Crystal record: MnPd5 (C2/m)

MnPd5 was modelled from MnPt5 (C2/m) by replacing Pt by Pd.

The geometry is from r2SCAN (our DFT code, 500 eV cutoff) under symmetry constraints. Values from the hybrid HSE06 (our DFT code) and PBEsol (our DFT code) follow a separate relaxation.

Computing times, on virtual CPUs of a shared AMD EPYC server
Method | k-points | One run
r2SCAN (our DFT code) | 9×9×8 | 2 min on 2 CPUs
PBEsol (our DFT code) | 9×9×8 | 1.9 min on 1 CPU
OFR2 (VASP) | 9×9×8 | not given
r2SCAN+rVV10 (our DFT code) | 9×9×8 | 48 s on 2 CPUs
HSE06 (our DFT code) | 7×7×7 | 76 s on 8 CPUs
PBEsol+DMFT (w2dynamics) | 8×8×8 | not given
One run is the wall time to compute the 6-atom cell from scratch, at fixed geometry with those k-points, plus any analysis of its bands, orbitals and charges, which differs between methods. DMFT's k-points and times are for primitive cells, which can have fewer atoms, and one run covers its bands and all the iterations of its loop.

r2SCAN tends to overstate a metal's moments. The formation energy's elemental references include antiferromagnetic fcc Mn. HSE06 tends to make a metal's bands too wide and its moments too large, so a GGA is often nearer to measurement. Bulk MnPd5 was computed with parallel spins. At its relaxed geometry under PBEsol, the lower of two antiparallel starts ends about 55 meV per magnetic atom lower, so the moment, gap and stability given are not the ground state's.

data_MnPd5
_symmetry_space_group_name_H-M 'C2/m'
_symmetry_Int_Tables_number 12
_cell_length_a 4.779
_cell_length_b 8.331
_cell_length_c 4.774
_cell_angle_alpha 90
_cell_angle_beta 109.48
_cell_angle_gamma 90
loop_
_atom_site_label
_atom_site_fract_x
_atom_site_fract_y
_atom_site_fract_z
Mn1 0 0 0
Pd1 0 0.5 0.5
Pd2 0 0.3344 0
Pd3 0 0.1661 0.5

Property | r2SCAN | HSE06 | PBEsol
Formation energy (eV/atom) | −0.261 | −0.375 | −0.118
Spin moment per atom (μB) | 0.95 | 0.99 | 0.78
Volume per atom (Å³) | 14.93 | 15.09 | 14.44
Bulk modulus (GPa) | 169 | n/a | 186

It has no band gap in r2SCAN, and the states at the Fermi level are mainly Pd d. It has none in HSE06 either. The machine-learned potential PET-OMat-S disagrees on the bulk modulus, giving 120 GPa. Dynamical mean-field theory (PBEsol+DMFT in w2dynamics; U = 6 eV and J = 0.76 eV on Mn d; U = 5.1 eV and J = 0.7 eV on Pd d) describes the paramagnet at 600 K. Such results depend on U and J. The paramagnet is a metal whose carriers scatter off the localised d electrons of Mn, so no mass enhancement is given. It has unscreened d moments of up to 4.1 μB.

At 0 K, PBEsol finds no imaginary vibration at the zone centre.